Relaxed structures: Sr2CoReO6

In Sr2CoReO6, every Sr atom was replaced by Ca, Ba or Pb. Each began in the structure of Sr2CoReO6, and the atoms and the lattice relaxed within its symmetry.

Ba2CoReO6 (I4/mmm), held on the lattice of Sr2CoReO6, spin-polarized, relaxed in PBE (Quantum ESPRESSO):
{"group": "I4/mmm", "cell": {"a": 5.582, "c": 8.015}, "sites": [["Ba", "4d", 0, 0.5, 0.25], ["Co", "2a", 0, 0, 0], ["O", "4e", 0, 0, 0.2604], ["O", "8h", 0.242, 0.242, 0.5], ["Re", "2b", 0, 0, 0.5]]}
